Relaxed structures: BaTiO2S

A uniaxial stress strained BaTiO2S along [010]. Positive strain is tensile. Indices refer to the conventional cell of the ordered crystal (Pm). The atoms and the rest of the lattice relaxed, so that the only stress is the imposed one.

BaTiO2S (Pm), -0.8% uniaxial strain along [010], relaxed in PBE (Quantum ESPRESSO):
{"group": "Pm", "cell": {"a": 4.92, "b": 3.756, "c": 5.017, "beta": 90.08}, "sites": [["Ba", "1a", 0.0195, 0, 0.9171], ["O", "1a", 0.4665, 0, 0.5394], ["O", "1b", 0.9184, 0.5, 0.5333], ["S", "1b", 0.5096, 0.5, 0.0286], ["Ti", "1b", 0.5658, 0.5, 0.5016]]}

BaTiO2S (Pm), -1.6% uniaxial strain along [010], relaxed in PBE (Quantum ESPRESSO):
{"group": "Pm", "cell": {"a": 4.949, "b": 3.726, "c": 5.024, "beta": 90.2}, "sites": [["Ba", "1a", 0.0224, 0, 0.9185], ["O", "1a", 0.4618, 0, 0.5387], ["O", "1b", 0.9167, 0.5, 0.534], ["S", "1b", 0.5129, 0.5, 0.0284], ["Ti", "1b", 0.566, 0.5, 0.5006]]}

BaTiO2S (Pm), -2.4% uniaxial strain along [010], relaxed in PBE (Quantum ESPRESSO):
{"group": "Pm", "cell": {"a": 4.977, "b": 3.695, "c": 5.033, "beta": 90.39}, "sites": [["Ba", "1a", 0.0254, 0, 0.9196], ["O", "1a", 0.4569, 0, 0.5376], ["O", "1b", 0.9149, 0.5, 0.5352], ["S", "1b", 0.5165, 0.5, 0.0282], ["Ti", "1b", 0.5662, 0.5, 0.4995]]}

BaTiO2S (Pm), -2.4% uniaxial strain along [010], other dimensions held, relaxed in PBE (Quantum ESPRESSO):
{"group": "Pm", "cell": {"a": 4.892, "b": 3.695, "c": 5.008, "beta": 90.06}, "sites": [["Ba", "1a", 0.0227, 0, 0.0782], ["O", "1a", 0.4577, 0, 0.4609], ["O", "1b", 0.9203, 0.5, 0.469], ["S", "1b", 0.5139, 0.5, 0.9719], ["Ti", "1b", 0.5654, 0.5, 0.4999]]}
